Relaxed structures: HfPtNi4

In HfPtNi4, every Pt atom was replaced by Co, Ru or Au. Each began in the structure of HfPtNi4, and the atoms and the lattice relaxed within its symmetry.

HfAuNi4 (F-43m), relaxed in PBEsol (Quantum ESPRESSO):
{"group": "F-43m", "cell": {"a": 6.718}, "sites": [["Au", "4d", 0.25, 0.25, 0.75], ["Hf", "4a", 0, 0, 0], ["Ni", "16e", 0.1246, 0.1246, 0.3754]]}

HfCoNi4 (F-43m), held on the lattice of HfPtNi4, spin-polarized, relaxed in PBEsol (Quantum ESPRESSO):
{"group": "F-43m", "cell": {"a": 6.669}, "sites": [["Co", "4d", 0.25, 0.25, 0.75], ["Hf", "4a", 0, 0, 0], ["Ni", "16e", 0.124, 0.124, 0.376]]}
